Crystal record: BaSrTi2Sn4O12 (I4mm)

This crystal was built from BaZrSn2O6 (P4mm; itself made from BaPbZrTiO6 by substitution) by replacing Zr by Ti, then replacing 50% of the Ba by Sr in an ordered pattern.

How was it computed?
VASP relaxed the cell in PBEsol, with PBE PAW potentials (O, Ti_sv, Sr_sv, Sn_d, Ba_sv_GW), a 520 eV cutoff, Gaussian smearing of 0.02 eV. That geometry also served for the hybrid HSE06 (VASP).

Computing times, on virtual CPUs of a shared Intel Xeon server
Method | k-points | One run
PBEsol (VASP) | 4×4×4 | 3.3 min on 2 CPUs
r2SCAN (VASP) | 4×4×4 | 3.1 min on 6 CPUs
MGGAC (VASP) | 4×4×4 | 7 min on 2 CPUs
DD-r2SCANH (VASP) | 2×2×2 | 6.7 min on 12 CPUs
HSE06 (VASP) | 2×2×2 | 6.2 min on 12 CPUs
One run is the wall time to compute the 20-atom cell from scratch, at fixed geometry with those k-points, plus any analysis of its bands, orbitals and charges, which differs between methods. One run of DD-r2SCANH (VASP) leaves out the run for its permittivity.

A machine-learned potential finds that this structure, once disturbed, distorts and gains at least 17 meV per atom.

Where are the atoms?
The crystal is tetragonal (I4mm). Its primitive cell in extended XYZ format, in Å:
20
Lattice="-3.981 3.981 0 -3.981 -3.981 0 3.981 0 8.2027" pbc="T T T"
O -5.983 0 2.18
O -1.979 0 2.18
O 1.956 0 6.14
O -1.956 0 6.14
O -3.981 -2.002 2.18
O -3.981 2.002 2.18
O 0 1.956 6.14
O 0 -1.956 6.14
O -1.99 -1.99 0.298
O -1.99 1.99 0.298
O -1.991 -1.99 4.15
O -1.991 1.99 4.15
Ti -1.991 -1.99 2.326
Ti -1.991 1.99 2.326
Sn -1.991 -1.99 6.481
Sn -1.991 1.99 6.481
Sn -3.981 0 0.588
Sn 0 0 0.661
Sr 0 0 4.482
Ba -3.981 0 4.364

What is known of its stability?
At 0 K, the machine-learned potential MACE-MPA-0 finds it unstable, with imaginary vibration at the zone centre (down to 110i cm⁻¹).

What does the calculation predict?
Method | Band gap (eV) | Formation energy (eV/atom) | Volume per atom (Å³) | Harmonic-mean hole mass (m_e)
PBEsol | 1.22 | −2.322 | 13.00 | 0.86
HSE06 | 2.40 | n/a | n/a | n/a

In PBEsol the gap is indirect; the valence edge is mainly O p and Sn s; the conduction edge is mainly Ti d. The machine-learned potential MACE-MPA-0 disagrees on the volume per atom, giving 14.20 Å³.